Relaxed structures: AgZnCdTlS4

The Zn and Cd atoms of AgZnCdTlS4 were arranged in different patterns on the sites that they share. All patterns used one cell of 16 atoms with 4 of these sites, and the atoms and the lattice relaxed.

AgZnCdTlS4 (C2), relaxed in HSE06 (VASP):
{"group": "C2", "cell": {"a": 8.202, "b": 11.438, "c": 5.801, "beta": 134.97}, "sites": [["Ag", "2a", 0, 0.4999, 0], ["Cd", "2b", 0, 0.7499, 0.5], ["S", "4c", 0.2341, 0.1315, 0.9714], ["S", "4c", 0.2374, 0.3686, 0.5032], ["Tl", "2a", 0, 0.9999, 0], ["Zn", "2b", 0, 0.2501, 0.5]]}

AgZnCdTlS4 (C2), relaxed in PBEsol (VASP):
{"group": "C2", "cell": {"a": 8.103, "b": 11.35, "c": 5.729, "beta": 134.99}, "sites": [["Ag", "2a", 0, 0.5, 0], ["Cd", "2b", 0, 0.2501, 0.5], ["S", "4c", 0.2309, 0.6316, 0.4918], ["S", "4c", 0.2389, 0.8684, 0.9697], ["Tl", "2a", 0, 0, 0], ["Zn", "2b", 0, 0.75, 0.5]]}

AgZnCdTlS4 (C2), relaxed in r2SCAN (VASP):
{"group": "C2", "cell": {"a": 8.183, "b": 11.416, "c": 5.784, "beta": 134.97}, "sites": [["Ag", "2a", 0, 0.4999, 0], ["Cd", "2b", 0, 0.7494, 0.5], ["S", "4c", 0.2338, 0.3678, 0.498], ["S", "4c", 0.2352, 0.1322, 0.9681], ["Tl", "2a", 0, 0, 0], ["Zn", "2b", 0, 0.2507, 0.5]]}

AgZnCdTlS4 (Ama2), relaxed in PBEsol (VASP):
{"group": "Ama2", "cell": {"a": 8.062, "b": 8.107, "c": 11.412}, "sites": [["Ag", "4b", 0.25, 0.2689, 0.2503], ["Cd", "4a", 0, 0, 0.9982], ["S", "4b", 0.25, 0.0037, 0.6115], ["S", "4b", 0.25, 0.0136, 0.1269], ["S", "8c", 0.0042, 0.2365, 0.3819], ["Tl", "4b", 0.25, 0.2557, 0.7494], ["Zn", "4a", 0, 0, 0.5]]}

AgZnCdTlS4 (Ama2), relaxed in r2SCAN (VASP):
{"group": "Ama2", "cell": {"a": 8.131, "b": 8.182, "c": 11.499}, "sites": [["Ag", "4b", 0.25, 0.2721, 0.2505], ["Cd", "4a", 0, 0, 0.9989], ["S", "4b", 0.25, 0.0075, 0.6101], ["S", "4b", 0.25, 0.0119, 0.1274], ["S", "8c", 0.0013, 0.2366, 0.3825], ["Tl", "4b", 0.25, 0.256, 0.7493], ["Zn", "4a", 0, 0, 0.4989]]}

AgZnCdTlS4 (Aem2), relaxed in PBEsol (VASP):
{"group": "Aem2", "cell": {"a": 8.099, "b": 8.056, "c": 11.424}, "sites": [["Ag", "4c", 0.235, 0.25, 0.2507], ["Cd", "4b", 0.5, 0, 0.4997], ["S", "4c", 0.0031, 0.25, 0.3935], ["S", "4c", 0.4952, 0.25, 0.3679], ["S", "8d", 0.2355, 0.0043, 0.1181], ["Tl", "4c", 0.2387, 0.25, 0.7503], ["Zn", "4a", 0, 0, 0.0016]]}

AgZnCdTlS4 (Aem2), relaxed in r2SCAN (VASP):
{"group": "Aem2", "cell": {"a": 8.183, "b": 8.126, "c": 11.502}, "sites": [["Ag", "4c", 0.2356, 0.25, 0.251], ["Cd", "4b", 0.5, 0, 0.4997], ["S", "4c", 0.0009, 0.25, 0.3943], ["S", "4c", 0.499, 0.25, 0.3678], ["S", "8d", 0.235, 0.0015, 0.1174], ["Tl", "4c", 0.2372, 0.25, 0.7504], ["Zn", "4a", 0, 0, 0.002]]}
